Crystal record: CuInGaTe4 (P222)

CuInGaTe4 was derived from MgGa2Te4 (P-42m) by replacing Mg by Cu, then replacing 50% of the Ga by In in an ordered pattern.

Method
VASP relaxed the cell in r2SCAN, with PBE PAW potentials (Cu, Ga_d, In_d, Te), a 500 eV cutoff, Gaussian smearing of 0.1 eV. That geometry also served for the hybrid HSE06 (VASP). A copy was also relaxed with PBEsol (GPAW) and the machine-learned potential SevenNet-0.

Computing times, on virtual CPUs of a shared Intel Xeon server
Method | k-points | One run
r2SCAN (VASP) | 6×6×6 | not given
r2SCAN (GPAW) | 6×6×6 | 3.7 min on 8 CPUs
PBEsol (GPAW) | 6×6×6 | 3.2 min on 2 CPUs
TASK (VASP) | 6×6×6 | not given
LAK (VASP) | 6×6×6 | not given
HSE06 (VASP) | 6×6×6 | not given
SevenNet-0 | n/a | under 1 s on 1 CPU
One run is the wall time to compute the 7-atom cell from scratch, at fixed geometry with those k-points, plus any analysis of its bands, orbitals and charges, which differs between methods. HSE06 (VASP) takes its exact exchange from every second k-point along each axis.

HSE06 tends to make a metal's bands too wide and its moments too large, so a GGA is often nearer to measurement. The density of states is a broadened average over interpolated bands, and can be 20% or more from the value at the Fermi level itself.

Properties
Property | r2SCAN | HSE06 | PBEsol | SevenNet-0
Formation energy (eV/atom) | −0.305 | n/a | −0.181 | −0.296
Volume per atom (Å³) | 31.44 | n/a | 29.93 | 32.24
Bulk modulus (GPa) | n/a | n/a | n/a | 29
Density of states at E_F (states/eV per atom) | 0.56 | 0.44 | 0.55 | n/a

It has no band gap in r2SCAN, and the states at the Fermi level are mainly Te p and Cu d. It has none in HSE06 either.

Stability
At 0 K, SevenNet-0 finds no imaginary vibration in a supercell of 56 atoms.

Structure
Orthorhombic, P222 (No. 16), with a = 5.904 Å, b = 5.959 Å, c = 6.256 Å
Cu 1a (0, 0, 0)
In 1g (0, 1/2, 1/2)
Ga 1f (1/2, 0, 1/2)
Te 4u (0.729, 0.247, 0.224)